Relaxed structures: RbZrFeAs2

Films of RbZrFeAs2 with (100) faces were cut to different thicknesses. Each has the bulk's composition, and bare surfaces. The in-plane lattice was held at the bulk's, and all atoms relaxed.

The (100) surface of RbZrFeAs2 (I-4m2), 4.2 Å film, spin-polarized, relaxed in PBEsol (GPAW) (doubtful):
10
Lattice="4.1956 0 0 0 14.3685 0 0 0 15.0978" pbc="T T F"
As 2.098 12.235 4.934
Zr 0 10.728 4.957
Fe 2.098 10.588 6.703
Rb 0 14.242 6.952
As 0 9.683 7.304
As 2.098 2.498 7.794
Rb 2.098 7.057 8.146
Fe 0 3.403 8.395
Zr 2.098 3.543 10.141
As 0 5.05 10.164

The (100) surface of RbZrFeAs2 (I-4m2), 6.3 Å film, spin-polarized, relaxed in PBEsol (GPAW):
15
Lattice="4.1956 0 0 0 14.3685 0 0 0 17.1956" pbc="T T F"
As 2.098 2.737 6.125
Rb 2.098 6.906 6.462
As 2.098 12.181 6.718
Fe 0 3.512 6.87
Zr 0 10.784 6.918
Rb 0 0.13 8.598
Zr 2.098 3.629 8.598
As 0 5.252 8.598
As 0 8.801 8.598
Fe 2.098 10.527 8.598
Fe 0 3.512 10.325
Zr 0 10.784 10.277
As 2.098 12.181 10.477
Rb 2.098 6.906 10.734
As 2.098 2.737 11.07

The (100) surface of RbZrFeAs2 (I-4m2), 8.4 Å film, spin-polarized, relaxed in PBEsol (GPAW):
20
Lattice="4.1956 0 0 0 14.3685 0 0 0 19.2934" pbc="T T F"
Zr 0 10.81 6.33
As 2.098 12.254 6.385
As 2.098 2.987 6.72
Rb 2.098 6.608 6.789
Fe 0 3.662 7.428
Rb 0 0.192 8.12
As 0 8.938 8.086
Fe 2.098 10.53 8.136
Zr 2.098 3.558 9.316
As 0 5.121 9.326
Zr 0 10.742 9.978
As 2.098 12.305 9.968
As 2.098 1.753 11.207
Fe 0 3.345 11.157
Rb 2.098 7.376 11.173
Fe 2.098 10.846 11.866
Rb 0 13.792 12.505
As 0 10.171 12.573
As 0 5.069 12.908
Zr 2.098 3.626 12.963
